Relaxed structures: In6Se7

In In6Se7, every In atom was replaced by Al or Ga. Each began in the structure of In6Se7, and the atoms and the lattice relaxed within its symmetry.

In6Se7 (P21/m), relaxed in PBEsol:
{"group": "P2_1/m", "cell": {"a": 9.401, "b": 4.067, "c": 17.498, "beta": 100.58}, "sites": [["In", "2e", 0.0154, 0.75, 0.6065], ["In", "2e", 0.0611, 0.75, 0.1218], ["In", "2e", 0.1843, 0.25, 0.8104], ["In", "2e", 0.3265, 0.75, 0.4671], ["In", "2e", 0.3516, 0.25, 0.0465], ["In", "2e", 0.4611, 0.75, 0.2709], ["Se", "2e", 0.1225, 0.75, 0.3375], ["Se", "2e", 0.162, 0.75, 0.9898], ["Se", "2e", 0.1688, 0.25, 0.5319], ["Se", "2e", 0.2402, 0.25, 0.1801], ["Se", "2e", 0.25, 0.75, 0.7241], ["Se", "2e", 0.4481, 0.25, 0.9067], ["Se", "2e", 0.4683, 0.25, 0.4054]]}

Al6Se7 (P21/m), relaxed in r2SCAN:
{"group": "P2_1/m", "cell": {"a": 8.854, "b": 3.803, "c": 16.897, "beta": 100.36}, "sites": [["Al", "2e", 0.0154, 0.75, 0.6027], ["Al", "2e", 0.0807, 0.75, 0.1308], ["Al", "2e", 0.1788, 0.25, 0.8171], ["Al", "2e", 0.3305, 0.75, 0.4678], ["Al", "2e", 0.3564, 0.25, 0.0494], ["Al", "2e", 0.4776, 0.75, 0.2769], ["Se", "2e", 0.1252, 0.75, 0.3492], ["Se", "2e", 0.1677, 0.25, 0.5326], ["Se", "2e", 0.1716, 0.75, 0.0019], ["Se", "2e", 0.2246, 0.75, 0.7306], ["Se", "2e", 0.2548, 0.25, 0.1824], ["Se", "2e", 0.4389, 0.25, 0.9096], ["Se", "2e", 0.4705, 0.25, 0.4102]]}
